Relaxed structures: SnGeO4

Biaxial strain was applied to SnGeO4 in the (100) plane. Positive strain is tensile. Indices refer to the conventional cell of the ordered crystal (Cmmm). On the tetragonal axes of the simpler crystal in which Ge and Sn aren't told apart, (100) is of the type {110}. The atoms and the rest of the lattice relaxed, so that the only stress is the imposed one.

SnGeO4 (Cmmm), relaxed in r2SCAN (VASP):
{"group": "Cmmm", "cell": {"a": 6.437, "b": 6.551, "c": 3.05}, "sites": [["Ge", "2c", 0, 0.5, 0.5], ["O", "4h", 0.2085, 0, 0.5], ["O", "4i", 0, 0.3166, 0], ["Sn", "2a", 0, 0, 0]]}

SnGeO4 (Cmmm), relaxed in mBEEF (VASP):
{"group": "Cmmm", "cell": {"a": 6.447, "b": 6.552, "c": 3.045}, "sites": [["Ge", "2c", 0, 0.5, 0.5], ["O", "4h", 0.2091, 0, 0.5], ["O", "4i", 0, 0.3168, 0], ["Sn", "2a", 0, 0, 0]]}

SnGeO4 (Cmmm), relaxed in TPSS (VASP):
{"group": "Cmmm", "cell": {"a": 6.469, "b": 6.581, "c": 3.077}, "sites": [["Ge", "2c", 0, 0.5, 0.5], ["O", "4h", 0.209, 0, 0.5], ["O", "4i", 0, 0.3172, 0], ["Sn", "2a", 0, 0, 0]]}

SnGeO4 (Cmmm), -2.4% biaxial strain in the (100) plane, relaxed in r2SCAN (VASP):
{"group": "Cmmm", "cell": {"a": 6.394, "b": 6.509, "c": 2.977}, "sites": [["Ge", "2c", 0, 0.5, 0.5], ["O", "4g", 0.1839, 0.5, 0], ["O", "4j", 0, 0.2103, 0.5], ["Sn", "2a", 0, 0, 0]]}

SnGeO4 (Cmmm), -2.4% biaxial strain in the (100) plane, relaxed in PBEsol (Quantum ESPRESSO):
{"group": "Cmmm", "cell": {"a": 6.404, "b": 6.524, "c": 2.985}, "sites": [["Ge", "2c", 0, 0.5, 0.5], ["O", "4g", 0.1837, 0.5, 0], ["O", "4j", 0, 0.2098, 0.5], ["Sn", "2a", 0, 0, 0]]}

SnGeO4 (Cmmm), -2.4% biaxial strain in the (100) plane, relaxed in mBEEF (VASP):
{"group": "Cmmm", "cell": {"a": 6.395, "b": 6.523, "c": 2.972}, "sites": [["Ge", "2c", 0, 0.5, 0.5], ["O", "4g", 0.1831, 0.5, 0], ["O", "4j", 0, 0.2105, 0.5], ["Sn", "2a", 0, 0, 0]]}

SnGeO4 (Cmmm), -2.4% biaxial strain in the (100) plane, relaxed in TPSS (VASP):
{"group": "Cmmm", "cell": {"a": 6.423, "b": 6.543, "c": 3.004}, "sites": [["Ge", "2c", 0, 0.5, 0.5], ["O", "4g", 0.1832, 0.5, 0], ["O", "4j", 0, 0.2108, 0.5], ["Sn", "2a", 0, 0, 0]]}

SnGeO4 (Cmmm), -1.2% biaxial strain in the (100) plane, relaxed in r2SCAN (VASP):
{"group": "Cmmm", "cell": {"a": 6.472, "b": 6.473, "c": 3.014}, "sites": [["Ge", "2c", 0, 0.5, 0.5], ["O", "4g", 0.1837, 0.5, 0], ["O", "4j", 0, 0.2094, 0.5], ["Sn", "2a", 0, 0, 0]]}

SnGeO4 (Cmmm), -1.2% biaxial strain in the (100) plane, relaxed in PBEsol (Quantum ESPRESSO):
{"group": "Cmmm", "cell": {"a": 6.483, "b": 6.487, "c": 3.021}, "sites": [["Ge", "2c", 0, 0.5, 0.5], ["O", "4g", 0.1834, 0.5, 0], ["O", "4j", 0, 0.2088, 0.5], ["Sn", "2a", 0, 0, 0]]}

SnGeO4 (Cmmm), -1.2% biaxial strain in the (100) plane, relaxed in mBEEF (VASP):
{"group": "Cmmm", "cell": {"a": 6.474, "b": 6.485, "c": 3.008}, "sites": [["Ge", "2c", 0, 0.5, 0.5], ["O", "4g", 0.1831, 0.5, 0], ["O", "4j", 0, 0.2098, 0.5], ["Sn", "2a", 0, 0, 0]]}

SnGeO4 (Cmmm), -1.2% biaxial strain in the (100) plane, relaxed in TPSS (VASP):
{"group": "Cmmm", "cell": {"a": 6.502, "b": 6.506, "c": 3.04}, "sites": [["Ge", "2c", 0, 0.5, 0.5], ["O", "4g", 0.183, 0.5, 0], ["O", "4j", 0, 0.2099, 0.5], ["Sn", "2a", 0, 0, 0]]}

SnGeO4 (Cmmm), +1.2% biaxial strain in the (100) plane, relaxed in r2SCAN (VASP):
{"group": "Cmmm", "cell": {"a": 6.402, "b": 6.629, "c": 3.087}, "sites": [["Ge", "2c", 0, 0.5, 0.5], ["O", "4h", 0.2077, 0, 0.5], ["O", "4i", 0, 0.3169, 0], ["Sn", "2a", 0, 0, 0]]}

SnGeO4 (Cmmm), +1.2% biaxial strain in the (100) plane, relaxed in PBEsol (Quantum ESPRESSO):
{"group": "Cmmm", "cell": {"a": 6.417, "b": 6.641, "c": 3.095}, "sites": [["Ge", "2c", 0, 0.5, 0.5], ["O", "4h", 0.2071, 0, 0.5], ["O", "4i", 0, 0.3172, 0], ["Sn", "2a", 0, 0, 0]]}

SnGeO4 (Cmmm), +1.2% biaxial strain in the (100) plane, relaxed in mBEEF (VASP):
{"group": "Cmmm", "cell": {"a": 6.409, "b": 6.631, "c": 3.081}, "sites": [["Ge", "2c", 0, 0.5, 0.5], ["O", "4h", 0.2083, 0, 0.5], ["O", "4i", 0, 0.3168, 0], ["Sn", "2a", 0, 0, 0]]}

SnGeO4 (Cmmm), +1.2% biaxial strain in the (100) plane, relaxed in TPSS (VASP):
{"group": "Cmmm", "cell": {"a": 6.433, "b": 6.66, "c": 3.114}, "sites": [["Ge", "2c", 0, 0.5, 0.5], ["O", "4h", 0.2081, 0, 0.5], ["O", "4i", 0, 0.3174, 0], ["Sn", "2a", 0, 0, 0]]}

SnGeO4 (Cmmm), +2.4% biaxial strain in the (100) plane, relaxed in r2SCAN (VASP):
{"group": "Cmmm", "cell": {"a": 6.367, "b": 6.708, "c": 3.124}, "sites": [["Ge", "2c", 0, 0.5, 0.5], ["O", "4h", 0.2068, 0, 0.5], ["O", "4i", 0, 0.3172, 0], ["Sn", "2a", 0, 0, 0]]}

SnGeO4 (Cmmm), +2.4% biaxial strain in the (100) plane, relaxed in PBEsol (Quantum ESPRESSO):
{"group": "Cmmm", "cell": {"a": 6.383, "b": 6.719, "c": 3.131}, "sites": [["Ge", "2c", 0, 0.5, 0.5], ["O", "4h", 0.2062, 0, 0.5], ["O", "4i", 0, 0.3176, 0], ["Sn", "2a", 0, 0, 0]]}

SnGeO4 (Cmmm), +2.4% biaxial strain in the (100) plane, relaxed in mBEEF (VASP):
{"group": "Cmmm", "cell": {"a": 6.373, "b": 6.709, "c": 3.118}, "sites": [["Ge", "2c", 0, 0.5, 0.5], ["O", "4h", 0.2076, 0, 0.5], ["O", "4i", 0, 0.3169, 0], ["Sn", "2a", 0, 0, 0]]}

SnGeO4 (Cmmm), +2.4% biaxial strain in the (100) plane, relaxed in TPSS (VASP):
{"group": "Cmmm", "cell": {"a": 6.398, "b": 6.739, "c": 3.151}, "sites": [["Ge", "2c", 0, 0.5, 0.5], ["O", "4h", 0.2072, 0, 0.5], ["O", "4i", 0, 0.3177, 0], ["Sn", "2a", 0, 0, 0]]}

SnGeO4 (Cmmm), +2.4% biaxial strain in the (100) plane, other dimensions held, relaxed in r2SCAN (VASP):
{"group": "Cmmm", "cell": {"a": 6.437, "b": 6.708, "c": 3.124}, "sites": [["Ge", "2c", 0, 0.5, 0.5], ["O", "4h", 0.2068, 0, 0.5], ["O", "4i", 0, 0.3175, 0], ["Sn", "2a", 0, 0, 0]]}

SnGeO4 (Cmmm), +2.4% biaxial strain in the (100) plane, other dimensions held, relaxed in PBEsol (Quantum ESPRESSO):
{"group": "Cmmm", "cell": {"a": 6.452, "b": 6.719, "c": 3.131}, "sites": [["Ge", "2c", 0, 0.5, 0.5], ["O", "4h", 0.2062, 0, 0.5], ["O", "4i", 0, 0.3179, 0], ["Sn", "2a", 0, 0, 0]]}

SnGeO4 (Cmmm), +2.4% biaxial strain in the (100) plane, other dimensions held, relaxed in mBEEF (VASP):
{"group": "Cmmm", "cell": {"a": 6.447, "b": 6.709, "c": 3.118}, "sites": [["Ge", "2c", 0, 0.5, 0.5], ["O", "4h", 0.2071, 0, 0.5], ["O", "4i", 0, 0.3174, 0], ["Sn", "2a", 0, 0, 0]]}

SnGeO4 (Cmmm), +2.4% biaxial strain in the (100) plane, other dimensions held, relaxed in TPSS (VASP):
{"group": "Cmmm", "cell": {"a": 6.469, "b": 6.739, "c": 3.151}, "sites": [["Ge", "2c", 0, 0.5, 0.5], ["O", "4h", 0.2072, 0, 0.5], ["O", "4i", 0, 0.318, 0], ["Sn", "2a", 0, 0, 0]]}
